LiBr2F (P4/mmm)

LiBr2F was derived from CsBr2F (P4/mmm) by replacing Cs by Li.

How was it computed?
The geometry is from LDA (Quantum ESPRESSO, 45 Ry cutoff) under symmetry constraints. Single-point runs followed with the hybrid HSE06 (VASP). Values from the machine-learned potential PET-MAD-S 1.6 and revTPSS (VASP) follow a separate relaxation.

Computing times, on virtual CPUs of a shared server
Method | k-points | One run
LDA (Quantum ESPRESSO) | 8×8×5 | 2.6 min on 1 CPU
revTPSS (VASP) | 8×8×5 | not given
HSE06 (VASP) | 4×4×3 | not given
PET-MAD-S 1.6 | n/a | under 1 s on 1 CPU
One run is the wall time to compute the 4-atom cell from scratch, at fixed geometry with those k-points, plus any analysis of its bands, orbitals and charges, which differs between methods.

The cell's proportions changed by 25% as it relaxed. A machine-learned potential finds that this structure, once disturbed, distorts and gains at least 220 meV per atom. The HSE06 k-mesh misses a band edge, which was reached by a step of 0.39 eV along the LDA bands. The formation energy's elemental references include the Br2 molecule.

Where are the atoms?
The crystal is tetragonal (P4/mmm). Its primitive cell in extended XYZ format, in Å:
4
Lattice="3.3347 0 0 0 3.3347 0 0 0 7.2451" pbc="T T T"
F 1.667 1.667 0
Br 1.667 1.667 2.451
Br 1.667 1.667 4.794
Li 0 0 0

Li has 4 F at 2.36 Å.

What does the calculation predict?
Property | Method and value
Band gap (eV) | LDA gives 0.00, HSE06 gives 0.95, revTPSS gives 0.33
Formation energy (eV/atom) | LDA gives −1.365, PET-MAD-S 1.6 gives −1.267
Volume per atom (Å³) | LDA gives 20.14, PET-MAD-S 1.6 gives 22.01, revTPSS gives 22.30
Harmonic-mean electron mass (m_e) | revTPSS gives 0.380
Harmonic-mean hole mass (m_e) | revTPSS gives 1.04
Highest TO phonon at Γ (cm⁻¹) | LDA gives 280, PET-MAD-S 1.6 gives 287

It has no band gap in LDA.

What is known of its stability?
At 0 K, LDA in the program ABINIT finds it unstable, with imaginary vibration at the zone centre (down to 250i cm⁻¹).